Relaxed structures: AuSn4Sb

Films of AuSn4Sb with (001) faces were cut to different thicknesses. Each has the bulk's composition, and bare surfaces. Indices refer to the conventional cell of the ordered crystal (C2/c). The in-plane lattice was held at the bulk's, and all atoms relaxed.

The (001) surface of AuSn4Sb (C2/c), 5.9 Å film, relaxed in PBEsol:
12
Lattice="9.192 0 0 -1.9682 5.6842 0 0 0 16.003" pbc="T T F"
Sn 1.67 3.038 5.982
Sb 3.864 5.249 6.029
Sn 8.857 0.604 6.411
Sn 5.979 2.868 6.96
Sn 3.115 0.614 7.104
Au -0.681 4.107 7.137
Au 7.904 1.58 8.866
Sn 4.108 5.074 8.899
Sn 1.243 2.819 9.043
Sn -1.634 5.084 9.592
Sb 3.358 0.438 9.974
Sn 5.553 2.649 10.021

The (001) surface of AuSn4Sb (C2/c), 11.8 Å film, relaxed in PBEsol:
24
Lattice="9.192 0 0 -1.9682 5.6842 0 0 0 21.8787" pbc="T T F"
Sn 8.377 1.206 5.738
Sb 3.942 5.112 6.548
Sn 3.621 1.493 6.691
Sn 1.089 3.581 6.843
Sn 6.657 3.583 6.838
Au 1.279 0.014 7.197
Sn 8.528 1.517 8.846
Sn 5.273 1.882 9.225
Au 4.698 5.011 9.2
Sn 2.257 3.719 9.598
Sb 2.509 0.592 9.812
Sn 7.411 4.24 9.86
Sn -0.19 1.451 12.019
Sb 4.713 5.099 12.067
Sn 4.965 1.972 12.281
Au 2.523 0.68 12.679
Sn 1.949 3.808 12.654
Sn -1.306 4.173 13.033
Au 5.942 5.677 14.682
Sn 0.564 2.107 15.041
Sn 6.132 2.109 15.036
Sn 3.601 4.198 15.188
Sb 3.28 0.579 15.33
Sn -1.156 4.485 16.141
